Relaxed structures: LaNbS4

Hydrostatic pressure was applied to LaNbS4. The atoms and the lattice relaxed at each pressure.

LaNbS4 (Cm), at 0.5 GPa, relaxed in PBE+D3(BJ) (GPAW):
{"group": "Cm", "cell": {"a": 11.4, "b": 3.592, "c": 6.702, "beta": 103.98}, "sites": [["La", "2a", 0.2322, 0.5, 0.911], ["Nb", "2a", 0.2615, 0, 0.4374], ["S", "2a", 0.1069, 0, 0.6233], ["S", "2a", 0.1171, 0.5, 0.2421], ["S", "2a", 0.3852, 0.5, 0.3441], ["S", "2a", 0.3963, 0, 0.7751]]}

LaNbS4 (Cm), at 1 GPa, relaxed in PBE+D3(BJ) (GPAW):
{"group": "Cm", "cell": {"a": 11.303, "b": 3.582, "c": 6.701, "beta": 104.55}, "sites": [["La", "2a", 0.2323, 0.5, 0.9113], ["Nb", "2a", 0.261, 0, 0.4372], ["S", "2a", 0.1059, 0, 0.6211], ["S", "2a", 0.1156, 0.5, 0.2398], ["S", "2a", 0.3861, 0.5, 0.3463], ["S", "2a", 0.3981, 0, 0.7774]]}

LaNbS4 (Cm), at 1.5 GPa, relaxed in PBE+D3(BJ) (GPAW):
{"group": "Cm", "cell": {"a": 10.719, "b": 3.637, "c": 6.92, "beta": 110.27}, "sites": [["La", "2a", 0.2623, 0, 0.086], ["Nb", "2a", 0.2456, 0.5, 0.5709], ["S", "2a", 0.0977, 0.5, 0.2106], ["S", "2a", 0.1052, 0, 0.6177], ["S", "2a", 0.3873, 0, 0.7799], ["S", "2a", 0.4029, 0.5, 0.402]]}

LaNbS4 (Cm), at 2 GPa, relaxed in PBE+D3(BJ) (GPAW):
{"group": "Cm", "cell": {"a": 10.684, "b": 3.623, "c": 6.918, "beta": 110.47}, "sites": [["La", "2a", 0.2613, 0, 0.0842], ["Nb", "2a", 0.246, 0.5, 0.5716], ["S", "2a", 0.0969, 0.5, 0.2113], ["S", "2a", 0.105, 0, 0.6178], ["S", "2a", 0.3891, 0, 0.781], ["S", "2a", 0.4027, 0.5, 0.4012]]}
